Trigonal LiYCo6O8 from first principles

The starting structure is that of NaLuPd6O8 (Pm-3), with Pd replaced by Co, Lu replaced by Y, and Na replaced by Li.

Method
VASP relaxed the atoms and the lattice in PBE+U, with PBE PAW potentials (Li_sv, O, Co, Y_sv), a 520 eV cutoff, Gaussian smearing of 0.05 eV, U = 3.32 eV on Co d and 4×4×4 k-points along the computed cell's own vectors. r2SCAN was run once at that geometry, with no U, from the same starting spins. The spins are collinear and spin–orbit coupling is left out, so no moment has an orbital part. An atom's moment is the part within a sphere round it, so the atoms' moments needn't add up to the cell's. In a test, such moments on V to Ni lay typically 0.2 to 0.4 μB from measured ordered moments. In a test, a search of spin orders like the one below ended with antiparallel spins for three in four known antiferromagnets, and with parallel ones for seven in eight ferromagnets.

Computing times, on virtual CPUs of a shared Intel Xeon server
Method | k-points | Work | Runs | Total CPU time
PBE+U (VASP) | 4×4×4 | 1 cell of 16 atoms, relaxed | 20 | 7.1 h
r2SCAN (VASP) | 4×4×4 | 1 cell of 16 atoms, fixed geometry | 1 | 24 min
A total includes any relaxation, mostly from another method's geometry, and further runs for band edges, spin states, other properties or references, whose cells and meshes can differ.

The relaxed crystal lies within 0.1 Å of the higher symmetry R-3. In a test of crystals so near a higher symmetry, about one in twenty had stopped over 1 meV per atom short of its minimum. The PBE+U formation energy is against the pure elements, each relaxed by the same method but with no U on Co. It includes the fitted corrections of Wang et al. (2021) that the Materials Project uses: −0.687 eV for each O and −1.638 eV for each Co. In a test on known compounds, such values lay typically 0.05 eV per atom from measured enthalpies, and over 0.18 in one case of ten. It doesn't show whether the crystal is stable against other compounds.

Results
Property | Method and value
Net spin moment of the 16-atom cell | PBE+U gives 0.00 μB, r2SCAN gives 0.00 μB
Formation energy | PBE+U gives −1.610 eV/atom
Volume | PBE+U gives 11.09 Å³ per atom

In PBE+U the state given has antiparallel spins that cancel, and a gap at the computed k-points. Its spins started with sizes of 4 μB on Co. The crystal was first relaxed from a start with parallel spins, and two other patterns of signs were then tried at that geometry. The lower lay 245 meV per atom of Co below the first state, so it was relaxed in its turn and is the one given. The first had parallel spins, with a net moment of 13.55 μB for this cell. An order that wasn't tried may lie lower. The relaxation kept the symmetry of the atoms and their starting spins. Any distortions of under 0.02 Å were then averaged out. The crystal started in the space group Pm-3 and ended in R3. That change may belong to this one state at 0 K, and need not be seen in a sample.

Structure
The crystal is trigonal (R3). Its 16-atom cell in fractional coordinates:
a, b, c = 5.636, 5.636, 5.636 Å; α, β, γ = 94.26°, 94.26°, 94.26°
Li 0.5009 0.5009 0.5009
O 0.231 0.7814 0.2634
O 0.7814 0.2634 0.231
O 0.2634 0.231 0.7814
O 0.7254 0.7254 0.7254
O 0.7672 0.2203 0.7345
O 0.2203 0.7345 0.7672
O 0.7345 0.7672 0.2203
O 0.2769 0.2769 0.2769
Co 0.7417 0.4892 0.98
Co 0.4892 0.98 0.7417
Co 0.98 0.7417 0.4892
Co 0.5104 0.0204 0.2583
Co 0.0204 0.2583 0.5104
Co 0.2583 0.5104 0.0204
Y 0.9992 0.9992 0.9992

Spin moments in μB, in the same order of atoms:
PBE+U: 0.00 −0.05 −0.05 −0.05 0.15 0.05 0.05 0.05 −0.16 2.62 2.62 2.62 −2.62 −2.62 −2.62 0.00
r2SCAN: 0.00 −0.06 −0.06 −0.06 0.19 0.06 0.06 0.06 −0.19 2.53 2.53 2.53 −2.53 −2.53 −2.53 0.00